Relaxed structures: ZnO

The outermost plane of Zn on both faces of a (10-10) film of ZnO was replaced by Mg, Cu or Cd. The film has 16 atoms in its cell. They relaxed, at the in-plane lattice that an earlier step gave it.

A (10-10) film of ZnO, about 11 Å thick, relaxed in PBE (VASP):
16
Lattice="3.2807 0 0 0 5.2938 0 0 0 22.488" pbc="T T F"
O 1.64 2.014 6.484
Zn 1.64 0.179 6.842
Zn 0 2.63 7.311
O 0 4.629 7.461
O 0 1.98 9.308
Zn 0 5.281 9.421
Zn 1.64 2.604 10.242
O 1.64 4.617 10.322
O 1.64 1.97 12.166
Zn 1.64 5.251 12.246
Zn 0 2.634 13.067
O 0 4.627 13.18
O 0 1.982 15.027
Zn 0 5.277 15.177
Zn 1.64 2.826 15.646
O 1.64 4.661 16.004

A (10-10) film of ZnO, about 11 Å thick, with Mg for the outermost Zn, relaxed in PBE (VASP):
16
Lattice="3.2807 0 0 0 5.2938 0 0 0 22.461" pbc="T T F"
O 1.64 2.014 6.491
Mg 1.64 0.147 6.801
Zn 0 2.649 7.307
O 0 4.664 7.433
O 0 1.977 9.302
Zn 0 5.272 9.399
Zn 1.64 2.599 10.234
O 1.64 4.614 10.302
O 1.64 1.967 12.159
Zn 1.64 5.246 12.227
Zn 0 2.625 13.062
O 0 4.624 13.16
O 0 2.017 15.028
Zn 0 0.002 15.154
Mg 1.64 2.794 15.66
O 1.64 4.661 15.97

A (10-10) film of ZnO, about 11 Å thick, with Cu for the outermost Zn, spin-polarized, relaxed in PBE (VASP):
16
Lattice="3.2807 0 0 0 5.2938 0 0 0 22.461" pbc="T T F"
O 1.64 1.939 6.523
Cu 1.64 0.119 6.904
Zn 0 2.609 7.306
O 0 4.615 7.445
O 0 2.022 9.303
Zn 0 0.028 9.392
Zn 1.64 2.648 10.237
O 1.64 4.661 10.305
Zn 1.64 0.001 12.224
O 1.64 2.014 12.156
Zn 0 2.675 13.069
O 0 4.669 13.158
O 0 1.968 15.016
Zn 0 5.255 15.155
Cu 1.64 2.766 15.557
O 1.64 4.586 15.938

A (10-10) film of ZnO, about 11 Å thick, with Cd for the outermost Zn, relaxed in PBE (VASP):
16
Lattice="3.2807 0 0 0 5.2938 0 0 0 22.461" pbc="T T F"
O 1.64 2.222 6.306
Cd 1.64 0.109 6.398
Zn 0 2.604 7.326
O 0 4.572 7.53
O 0 1.961 9.27
Zn 0 5.259 9.403
Zn 1.64 2.6 10.219
O 1.64 4.607 10.333
O 1.64 1.96 12.128
Zn 1.64 5.247 12.242
Zn 0 2.612 13.058
O 0 4.608 13.191
O 0 1.925 14.931
Zn 0 5.251 15.135
Cd 1.64 2.756 16.063
O 1.64 4.869 16.155
